Relaxed structures: InGa3AlSb5

One point defect at a time was put into InGa3AlSb5: Ga vacancy (site 2 of 3); In interstitial. The perfect cell has 30 atoms. Its lattice was held, and the atoms relaxed.

InGa3AlSb5 (Cm), relaxed in PBEsol (VASP):
{"group": "Cm", "cell": {"a": 7.603, "b": 4.39, "c": 18.099, "beta": 98.05}, "sites": [["Al", "2a", 0.2022, 0, 0.6068], ["Ga", "2a", 0.1013, 0.5, 0.8034], ["Ga", "2a", 0.3978, 0, 0.1935], ["Ga", "2a", 0.4994, 0.5, 0.9982], ["In", "2a", 0.299, 0.5, 0.397], ["Sb", "2a", 0.0516, 0.5, 0.6552], ["Sb", "2a", 0.1528, 0, 0.4585], ["Sb", "2a", 0.2469, 0.5, 0.2407], ["Sb", "2a", 0.3486, 0, 0.046], ["Sb", "2a", 0.4504, 0.5, 0.8507]]}

A neutral Ga vacancy (site 2 of 3) in InGa3AlSb5 (Cm), 30-atom cell, spin-polarized, relaxed in PBEsol (VASP):
29
Lattice="6.5847 -3.8017 0 0 -7.6034 0 2.1949 -1.2672 -17.9209" pbc="T T T"
Sb 6.594 -8.855 -15.316
Sb 4.368 -5.056 -15.321
Sb 2.186 -1.283 -15.316
Ga 4.39 -10.132 -14.449
Ga 2.19 -6.34 -14.449
Ga 6.572 -6.329 -14.433
Sb 4.397 -10.136 -11.754
Sb 2.197 -6.343 -11.754
Sb 6.583 -6.335 -11.734
Al 2.206 -3.808 -10.85
Al 6.587 -11.4 -10.838
Al 4.386 -7.608 -10.838
Sb 2.214 -3.813 -8.156
Sb 6.595 -11.409 -8.146
Sb 4.399 -7.61 -8.146
In 6.6 -8.867 -6.94
In 4.412 -5.082 -6.924
In 2.2 -1.283 -6.94
Sb 6.589 -8.584 -4.118
Sb 4.644 -5.216 -4.096
Sb 1.949 -1.414 -4.118
Ga 4.39 -10.135 -3.586
Ga 2.192 -6.337 -3.586
Sb 6.57 -6.328 -1.171
Sb 4.38 -10.13 -0.88
Sb 2.183 -6.331 -0.88
Ga 4.43 -7.565 -0.091
Ga 6.572 -3.855 -0.091
Ga 2.135 -3.767 -0.098

A neutral Ga vacancy (site 2 of 3) in InGa3AlSb5 (Cm), 30-atom cell, spin-polarized, relaxed in r2SCAN (VASP):
29
Lattice="6.6093 -3.8159 0 0 -7.6318 0 2.2031 -1.272 -17.9946" pbc="T T T"
Sb 6.626 -8.896 -15.358
Sb 4.394 -5.081 -15.358
Sb 2.204 -1.29 -15.358
Ga 4.414 -10.174 -14.481
Ga 2.205 -6.368 -14.481
Ga 6.61 -6.36 -14.477
Sb 4.415 -10.176 -11.785
Sb 2.207 -6.367 -11.785
Sb 6.61 -6.36 -11.777
Al 6.615 -11.446 -10.884
Al 4.407 -7.638 -10.884
Al 2.212 -3.821 -10.896
Sb 4.414 -7.636 -8.196
Sb 2.199 -3.814 -8.207
Sb 6.617 -3.821 -8.196
In 6.62 -8.907 -7.018
In 4.417 -5.094 -7.032
In 2.211 -1.279 -7.018
Sb 6.614 -8.691 -4.193
Sb 4.533 -5.161 -4.203
Sb 2.021 -1.382 -4.193
Ga 4.408 -10.148 -3.57
Ga 2.18 -6.375 -3.57
Sb 6.606 -6.358 -1.086
Sb 4.405 -10.173 -0.868
Sb 2.2 -6.36 -0.868
Ga 4.444 -7.606 -0.068
Ga 6.606 -3.861 -0.068
Ga 2.162 -3.792 -0.066

A neutral In interstitial in InGa3AlSb5 (Cm), 30-atom cell, relaxed in PBEsol (VASP):
31
Lattice="6.5847 -3.8017 0 0 -7.6034 0 2.1949 -1.2672 -17.9209" pbc="T T T"
Ga 4.385 -5.183 -17.862
Ga 2.219 -1.379 -17.856
Ga 6.596 -8.957 -17.779
Sb 6.61 -8.978 -15.16
Sb 4.403 -5.192 -15.236
Sb 2.228 -1.385 -15.23
Ga 2.224 -6.46 -14.417
Ga 6.609 -6.428 -14.424
Ga 4.406 -2.666 -14.432
Sb 2.204 -6.448 -11.774
Sb 6.596 -6.435 -11.782
Sb 4.398 -2.663 -11.796
Al 4.402 -7.728 -10.992
Al 2.2 -3.91 -10.953
Al 6.593 -3.905 -10.942
Sb 4.405 -7.738 -8.356
Sb 2.212 -3.896 -8.308
Sb 6.609 -3.892 -8.298
In 6.601 -8.956 -7.253
In 4.409 -5.205 -7.324
In 2.214 -1.361 -7.249
Sb 6.631 -8.926 -4.458
Sb 4.401 -5.43 -4.527
Sb 2.176 -1.324 -4.45
In 4.405 -2.856 -3.551
Ga 2.115 -6.419 -3.518
Ga 6.685 -6.42 -3.517
Ga 4.403 -7.75 -2.55
Sb 2.164 -6.417 -0.816
Sb 6.635 -6.422 -0.814
Sb 4.407 -2.682 -0.706

A neutral In interstitial in InGa3AlSb5 (Cm), 30-atom cell, relaxed in r2SCAN (VASP):
31
Lattice="6.6093 -3.8159 0 0 -7.6318 0 2.2031 -1.272 -17.9946" pbc="T T T"
Ga 6.626 -8.994 -17.86
Ga 4.408 -5.209 -17.935
Ga 2.224 -1.395 -17.921
Sb 4.406 -5.216 -15.299
Sb 2.225 -1.398 -15.288
Sb 6.624 -9.015 -15.234
Ga 2.217 -6.491 -14.476
Ga 6.619 -6.458 -14.479
Ga 4.414 -2.68 -14.486
Sb 2.217 -6.472 -11.824
Sb 6.624 -6.461 -11.829
Sb 4.421 -2.667 -11.842
Al 4.423 -7.753 -11.029
Al 2.216 -3.923 -11.005
Al 6.623 -3.92 -10.993
Sb 4.428 -7.765 -8.387
Sb 2.228 -3.911 -8.354
Sb 6.631 -3.909 -8.345
In 6.638 -8.992 -7.292
In 4.427 -5.224 -7.346
In 2.221 -1.365 -7.29
Sb 6.684 -8.965 -4.482
Sb 4.413 -5.414 -4.531
Sb 2.161 -1.335 -4.477
In 4.424 -2.824 -3.568
Ga 2.138 -6.458 -3.529
Ga 6.692 -6.453 -3.543
Ga 4.42 -7.762 -2.522
Sb 2.158 -6.442 -0.815
Sb 6.68 -6.444 -0.823
Sb 4.427 -2.709 -0.707
